Relaxed structures from a DFT study of interstitial H in BP (F-43m)

They can include metastable forms, forms that only their symmetry keeps from distorting, and reference structures, such as a clean host or a free molecule. Many lattices were held, and may come from another functional.

A supercell with the defect (32 B, 1 H and 32 P atoms, charge +1), relaxed in r2SCAN:
65
Lattice="0 9.0641 0 -9.0641 0 0 0 0 9.0641" pbc="T T T"
B -2.282 2.284 0.02
B -4.522 4.525 0.001
B -6.75 6.753 0.019
B -8.879 8.881 0.184
P -3.4 1.122 1.134
P -5.661 3.394 1.128
P -1.12 3.403 1.133
P -7.919 5.649 1.139
P -3.392 5.664 1.128
P -5.646 7.922 1.139
P -7.892 1.142 1.164
P -1.137 7.892 1.166
B -2.259 0 2.268
B -9.063 2.262 2.268
B -4.53 2.263 2.261
B -6.789 4.522 2.269
B -2.261 4.533 2.261
B -9.049 6.777 2.283
B -4.519 6.791 2.269
B -6.776 9.051 2.281
P -5.66 1.13 3.399
P -1.13 1.133 3.397
P -7.925 3.395 3.399
P -3.401 3.404 3.385
P -5.66 5.662 3.398
P -1.128 5.662 3.4
P -7.923 7.926 3.405
P -3.393 7.927 3.399
B -9.061 -0.001 4.528
B -6.796 2.261 4.533
B -2.271 2.273 4.512
B -9.055 4.542 4.518
B -4.529 4.532 4.528
B -6.792 6.795 4.533
B -2.259 6.799 4.533
B -4.541 9.057 4.517
P -3.432 1.147 5.624
P -1.144 3.433 5.626
P -7.935 1.127 5.663
P -5.669 3.402 5.659
P -7.927 5.667 5.663
P -3.399 5.671 5.659
P -5.664 7.929 5.663
P -1.125 7.939 5.662
B -2.316 0.006 6.745
B -0.001 2.316 6.748
B -4.54 2.268 6.788
B -6.796 4.531 6.794
B -2.265 4.543 6.788
B -9.06 6.797 6.806
B -4.528 6.799 6.794
B -6.794 9.062 6.806
P -1.312 1.314 7.744
P -5.66 1.131 7.928
P -7.933 3.403 7.928
P -3.407 3.41 7.913
P -5.643 5.646 7.926
P -1.128 5.663 7.928
P -7.858 7.861 7.94
P -3.4 7.936 7.928
H -0.344 0.302 8.176
B -6.794 2.262 9.052
B -9.059 4.532 9.062
B -2.259 6.798 9.052
B -4.53 9.061 9.062

A supercell with the defect (108 B, 1 H and 108 P atoms, charge +1), relaxed in r2SCAN:
217
Lattice="0 13.5962 0 -13.5962 0 0 0 0 13.5962" pbc="T T T"
B -4.55 4.552 0.001
B -13.591 9.059 0.001
B -9.054 9.057 0.001
B -11.3 11.303 0.011
B -9.057 13.594 0
B -13.4 13.408 0.186
P -7.927 1.132 1.132
P -3.398 1.129 1.122
P -10.192 3.4 1.133
P -5.666 3.399 1.131
P -1.13 3.406 1.124
P -12.459 5.666 1.132
P -7.928 5.664 1.132
P -3.4 5.669 1.131
P -10.189 7.924 1.133
P -5.662 7.931 1.132
P -1.13 7.929 1.133
P -12.45 10.177 1.14
P -7.924 10.193 1.133
P -3.396 10.196 1.133
P -10.18 12.456 1.138
P -5.663 12.462 1.132
P -12.42 1.14 1.172
P -1.119 12.393 1.201
B -6.794 0 2.264
B -2.252 0 2.265
B -9.059 2.264 2.265
B -4.526 2.266 2.262
B -0.005 2.262 2.264
B -11.328 4.531 2.263
B -6.795 4.531 2.265
B -2.266 4.533 2.262
B -13.593 6.797 2.265
B -9.058 6.794 2.266
B -4.53 6.799 2.265
B -11.318 9.052 2.271
B -6.793 9.063 2.265
B -2.261 9.061 2.266
B -13.57 11.285 2.309
B -9.053 11.324 2.269
B -4.528 11.331 2.263
B -11.301 13.583 2.29
P -10.181 1.131 3.41
P -5.661 1.132 3.396
P -1.129 1.131 3.403
P -12.461 3.399 3.396
P -7.928 3.399 3.397
P -3.396 3.398 3.396
P -10.193 5.662 3.399
P -5.663 5.665 3.397
P -1.131 5.664 3.396
P -12.458 7.924 3.402
P -7.927 7.929 3.398
P -3.398 7.93 3.398
P -10.189 10.192 3.402
P -5.661 10.196 3.398
P -1.13 10.174 3.42
P -12.45 12.453 3.416
P -7.924 12.461 3.4
P -3.396 12.461 3.398
B -4.528 0 4.529
B -11.328 2.264 4.53
B -6.795 2.266 4.528
B -2.264 2.266 4.53
B -13.595 4.532 4.529
B -9.061 4.531 4.53
B -4.53 4.532 4.528
B -11.325 6.794 4.533
B -6.795 6.797 4.53
B -2.264 6.798 4.529
B -13.588 9.051 4.543
B -9.058 9.061 4.533
B -4.529 9.064 4.53
B -11.318 11.323 4.541
B -6.793 11.328 4.531
B -2.261 11.328 4.533
B -13.591 13.593 4.534
B -9.054 13.593 4.536
P -12.459 1.132 5.665
P -7.927 1.132 5.663
P -3.398 1.133 5.661
P -10.196 3.399 5.662
P -5.665 3.4 5.659
P -1.131 3.399 5.662
P -12.46 5.663 5.664
P -7.929 5.665 5.663
P -3.398 5.666 5.66
P -10.194 7.929 5.665
P -5.663 7.931 5.663
P -1.131 7.925 5.669
P -12.458 10.192 5.67
P -7.927 10.195 5.665
P -3.398 10.196 5.664
P -10.189 12.46 5.669
P -5.662 12.462 5.662
P -1.13 12.461 5.665
B -11.326 -0.001 6.797
B -6.799 -0.001 6.792
B -2.265 0 6.794
B -13.594 2.267 6.794
B -9.063 2.266 6.794
B -4.534 2.267 6.79
B -11.327 4.532 6.795
B -6.797 4.533 6.794
B -2.265 4.535 6.79
B -13.592 6.796 6.798
B -9.061 6.797 6.796
B -4.53 6.8 6.794
B -11.325 9.061 6.8
B -6.795 9.064 6.796
B -2.264 9.065 6.796
B -13.593 11.329 6.797
B -9.058 11.328 6.8
B -4.53 11.329 6.795
P -10.194 1.132 7.929
P -5.674 1.136 7.918
P -1.133 1.134 7.923
P -12.46 3.398 7.927
P -7.933 3.401 7.925
P -3.404 3.406 7.918
P -10.196 5.665 7.929
P -5.666 5.668 7.926
P -1.134 5.668 7.926
P -12.46 7.93 7.931
P -7.929 7.931 7.929
P -3.398 7.933 7.927
P -10.193 10.195 7.931
P -5.663 10.197 7.929
P -1.131 10.197 7.93
P -12.459 12.461 7.927
P -7.928 12.462 7.93
P -3.4 12.463 7.925
B -2.273 2.272 9.045
B -4.55 13.593 9.041
B -13.594 0.002 9.056
B -9.061 0 9.062
B -11.326 2.267 9.061
B -6.802 2.268 9.056
B -13.588 4.54 9.053
B -9.063 4.534 9.06
B -4.534 4.536 9.057
B -11.327 6.798 9.062
B -6.797 6.8 9.061
B -2.265 6.803 9.058
B -13.595 9.065 9.062
B -9.061 9.064 9.063
B -4.53 9.066 9.061
B -11.328 11.33 9.062
B -6.796 11.329 9.062
B -2.266 11.332 9.061
P -12.457 1.125 10.188
P -7.93 1.133 10.193
P -3.44 1.15 10.153
P -10.194 3.399 10.195
P -5.677 3.408 10.186
P -1.148 3.421 10.173
P -12.46 5.667 10.196
P -7.933 5.668 10.193
P -3.404 5.676 10.187
P -10.196 7.931 10.195
P -5.665 7.934 10.193
P -1.131 7.932 10.194
P -12.461 10.197 10.194
P -7.928 10.196 10.195
P -3.396 10.197 10.195
P -10.192 12.46 10.194
P -5.666 12.463 10.194
P -1.13 12.47 10.188
B -11.321 0.002 11.331
B -6.797 0 11.326
B -2.315 0.009 11.272
B -13.572 2.292 11.301
B -9.06 2.267 11.327
B -4.549 2.276 11.317
B -11.326 4.532 11.326
B -6.802 4.538 11.326
B -2.273 4.549 11.322
B -13.594 6.8 11.327
B -9.063 6.8 11.328
B -4.533 6.804 11.327
B -11.328 9.064 11.329
B -6.795 9.066 11.328
B -2.264 9.064 11.327
B -9.059 11.328 11.329
B -4.526 11.332 11.327
B -0.005 11.33 11.332
P -1.318 1.323 12.27
P -3.439 3.44 12.444
P -10.188 1.131 12.462
P -5.669 1.136 12.458
P -12.457 3.406 12.468
P -7.93 3.4 12.461
P -10.194 5.665 12.462
P -5.674 5.675 12.458
P -1.133 5.67 12.459
P -12.459 7.929 12.462
P -7.927 7.93 12.462
P -3.398 7.932 12.461
P -10.181 10.183 12.463
P -5.661 10.198 12.462
P -1.128 10.191 12.463
P -12.419 12.421 12.454
P -7.927 12.461 12.462
P -3.398 12.472 12.464
H -0.859 0.329 13.246
B -4.534 0.003 13.591
B -11.321 2.263 13.591
B -6.797 2.268 13.593
B -2.314 2.321 13.586
B -13.594 4.538 13.592
B -9.061 4.532 13.594
B -11.326 6.797 13.594
B -6.798 6.802 13.594
B -2.265 6.8 13.594
B -4.528 9.065 13.593
B -6.794 11.329 13.594
B -2.252 11.329 13.594

A supercell with the defect (32 B, 1 H and 32 P atoms, charge +1), relaxed in HSE06 with r2SCAN's correction to the forces for the k-mesh:
65
Lattice="0 9.0329 0 -9.0329 0 0 0 0 9.0329" pbc="T T T"
B -4.518 0 0.002
B -2.273 2.274 0.036
B -9.031 4.519 0.002
B -4.507 4.509 0.006
B -6.73 6.731 0.025
B -8.877 8.879 0.162
P -3.398 1.118 1.141
P -5.648 3.383 1.131
P -1.121 3.393 1.141
P -7.9 5.63 1.142
P -3.387 5.644 1.131
P -5.634 7.895 1.142
P -7.874 1.141 1.163
P -1.147 7.871 1.16
B -2.258 0.003 2.265
B -4.52 2.259 2.259
B 0 2.259 2.266
B -6.77 4.51 2.265
B -2.257 4.521 2.259
B -9.025 6.763 2.272
B -4.508 6.77 2.265
B -6.761 9.024 2.274
P -5.649 1.127 3.394
P -1.133 1.128 3.392
P -7.903 3.384 3.396
P -3.396 3.392 3.382
P -5.647 5.642 3.393
P -1.13 5.645 3.393
P -7.905 7.899 3.397
P -3.388 7.899 3.395
B -0.001 0.002 4.516
B -6.776 2.256 4.523
B -2.265 2.267 4.503
B -9.028 4.53 4.506
B -4.517 4.518 4.517
B -6.774 6.774 4.519
B -2.254 6.777 4.522
B -4.528 9.028 4.507
P -3.423 1.141 5.615
P -5.653 3.389 5.648
P -1.144 3.42 5.613
P -7.906 5.646 5.649
P -3.393 5.649 5.647
P -5.652 7.901 5.649
P -7.914 1.123 5.65
P -1.127 7.909 5.65
B -2.307 0.003 6.732
B -0.006 2.311 6.729
B -6.775 -0.001 6.786
B -4.525 2.26 6.771
B -6.776 4.517 6.775
B -2.26 4.527 6.77
B -9.031 6.775 6.786
B -4.517 6.776 6.774
P -1.3 1.293 7.743
P -5.647 1.126 7.908
P -7.912 3.392 7.907
P -3.395 3.391 7.895
P -5.629 5.624 7.905
P -1.131 5.642 7.908
P -7.835 7.83 7.92
P -3.398 7.906 7.907
H -0.25 0.31 8.068
B -6.774 2.259 9.025
B -2.258 6.775 9.023

A supercell with the defect (32 B, 1 H and 32 P atoms, charge +1), relaxed in PBEsol with r2SCAN's correction to the forces for the k-mesh:
65
Lattice="0 9.0421 0 -9.0421 0 0 0 0 9.0421" pbc="T T T"
B -2.274 2.274 0.043
B -4.514 4.51 0.007
B -0.002 4.522 0.003
B -6.742 6.738 0.028
B -4.526 9.039 0.004
B -8.917 8.921 0.13
P -3.407 1.119 1.145
P -5.659 3.385 1.133
P -1.124 3.397 1.148
P -7.913 5.637 1.144
P -3.394 5.647 1.135
P -5.643 7.902 1.147
P -1.158 7.888 1.145
P -7.886 1.139 1.166
B -2.264 0.003 2.266
B -4.53 2.261 2.263
B -0.002 2.26 2.272
B -6.781 4.514 2.268
B -2.262 4.525 2.264
B -9.04 6.778 2.264
B -4.516 6.776 2.27
B -6.77 9.033 2.279
P -5.654 1.127 3.402
P -1.136 1.127 3.397
P -7.913 3.387 3.401
P -3.402 3.393 3.388
P -5.656 5.646 3.398
P -1.133 5.654 3.394
P -7.917 7.907 3.399
P -3.392 7.905 3.399
B -0.004 0 4.521
B -6.783 2.258 4.53
B -2.27 2.266 4.51
B -9.04 4.535 4.509
B -4.525 4.521 4.524
B -6.785 6.779 4.523
B -2.259 6.782 4.528
B -4.529 9.036 4.517
P -3.42 1.139 5.633
P -1.15 3.423 5.619
P -7.925 1.124 5.655
P -5.659 3.39 5.657
P -7.915 5.649 5.656
P -3.4 5.653 5.654
P -5.661 7.907 5.653
P -1.128 7.912 5.658
B -0.014 2.312 6.736
B -4.531 2.259 6.782
B -6.785 4.519 6.784
B -2.265 4.528 6.777
B -4.528 6.781 6.781
B -0.001 6.777 6.793
B -6.785 9.038 6.792
B -2.3 9.034 6.754
P -1.29 1.271 7.778
P -5.657 1.124 7.918
P -7.924 3.392 7.916
P -3.398 3.389 7.905
P -5.638 5.628 7.914
P -1.136 5.644 7.916
P -7.849 7.834 7.926
P -3.408 7.907 7.916
H -0.052 0.407 8.003
B -6.786 2.258 9.036
B -2.269 6.777 9.031
